Relaxed structures: Sr2GaSbO6

Biaxial strain was applied to Sr2GaSbO6 in the (110) plane. Positive strain is tensile. Indices refer to the conventional cell of the ordered crystal (Fm-3m). The atoms and the rest of the lattice relaxed, so that the only stress is the imposed one.

Sr2GaSbO6 (Fm-3m), unstable to distortion according to a learned potential, relaxed in PBEsol (Quantum ESPRESSO):
{"group": "Fm-3m", "cell": {"a": 7.881}, "sites": [["Ga", "4a", 0, 0, 0], ["O", "24e", 0, 0, 0.2493], ["Sb", "4b", 0, 0, 0.5], ["Sr", "8c", 0.25, 0.25, 0.25]]}

Sr2GaSbO6 (Fm-3m), unstable to distortion according to a learned potential, relaxed in RPBE (SIESTA):
{"group": "Fm-3m", "cell": {"a": 8.095}, "sites": [["Ga", "4a", 0, 0, 0], ["O", "24e", 0, 0, 0.2491], ["Sb", "4b", 0, 0, 0.5], ["Sr", "8c", 0.25, 0.25, 0.25]]}

Sr2GaSbO6 (Fm-3m), -1% biaxial strain in the (110) plane, relaxed in PBEsol (Quantum ESPRESSO):
{"group": "Immm", "cell": {"a": 5.517, "b": 5.61, "c": 7.803}, "sites": [["Ga", "2a", 0, 0, 0], ["O", "4i", 0, 0, 0.2484], ["O", "8n", 0.2492, 0.2498, 0], ["Sb", "2c", 0, 0, 0.5], ["Sr", "4j", 0, 0.5, 0.2506]]}

Sr2GaSbO6 (Fm-3m), -1% biaxial strain in the (110) plane, relaxed in RPBE (SIESTA):
{"group": "Immm", "cell": {"a": 5.667, "b": 5.756, "c": 8.014}, "sites": [["Ga", "2a", 0, 0, 0], ["O", "4i", 0, 0, 0.2483], ["O", "8n", 0.249, 0.2497, 0], ["Sb", "2c", 0, 0, 0.5], ["Sr", "4j", 0, 0.5, 0.2505]]}

Sr2GaSbO6 (Fm-3m), +1% biaxial strain in the (110) plane, relaxed in PBEsol (Quantum ESPRESSO):
{"group": "Immm", "cell": {"a": 5.538, "b": 5.629, "c": 7.96}, "sites": [["Ga", "2a", 0, 0, 0], ["O", "4i", 0, 0, 0.2503], ["O", "8n", 0.2489, 0.2494, 0], ["Sb", "2c", 0, 0, 0.5], ["Sr", "4j", 0, 0.5, 0.2507]]}

Sr2GaSbO6 (Fm-3m), +1% biaxial strain in the (110) plane, relaxed in RPBE (SIESTA):
{"group": "Immm", "cell": {"a": 5.697, "b": 5.781, "c": 8.176}, "sites": [["Ga", "2a", 0, 0, 0], ["O", "4i", 0, 0, 0.2502], ["O", "8n", 0.2487, 0.2491, 0], ["Sb", "2c", 0, 0, 0.5], ["Sr", "4j", 0, 0.5, 0.2505]]}

Sr2GaSbO6 (Fm-3m), +2% biaxial strain in the (110) plane, relaxed in PBEsol (Quantum ESPRESSO):
{"group": "Immm", "cell": {"a": 5.504, "b": 5.685, "c": 8.039}, "sites": [["Ga", "2a", 0, 0, 0], ["O", "4i", 0, 0, 0.2514], ["O", "8n", 0.2486, 0.2493, 0], ["Sb", "2c", 0, 0, 0.5], ["Sr", "4j", 0, 0.5, 0.2515]]}

Sr2GaSbO6 (Fm-3m), +2% biaxial strain in the (110) plane, relaxed in RPBE (SIESTA):
{"group": "Immm", "cell": {"a": 5.668, "b": 5.839, "c": 8.257}, "sites": [["Ga", "2a", 0, 0, 0], ["O", "4i", 0, 0, 0.2515], ["O", "8n", 0.2483, 0.2489, 0], ["Sb", "2c", 0, 0, 0.5], ["Sr", "4j", 0, 0.5, 0.2515]]}

Sr2GaSbO6 (Fm-3m), +2% biaxial strain in the (110) plane, other dimensions held, relaxed in PBEsol (Quantum ESPRESSO):
{"group": "Immm", "cell": {"a": 5.573, "b": 5.685, "c": 8.039}, "sites": [["Ga", "2a", 0, 0, 0], ["O", "4i", 0, 0, 0.251], ["O", "8n", 0.2491, 0.2497, 0], ["Sb", "2c", 0, 0, 0.5], ["Sr", "4j", 0, 0.5, 0.2508]]}

Sr2GaSbO6 (Fm-3m), +2% biaxial strain in the (110) plane, other dimensions held, relaxed in RPBE (SIESTA):
{"group": "Immm", "cell": {"a": 5.724, "b": 5.839, "c": 8.257}, "sites": [["Ga", "2a", 0, 0, 0], ["O", "4i", 0, 0, 0.2511], ["O", "8n", 0.2487, 0.2493, 0], ["Sb", "2c", 0, 0, 0.5], ["Sr", "4j", 0, 0.5, 0.2507]]}
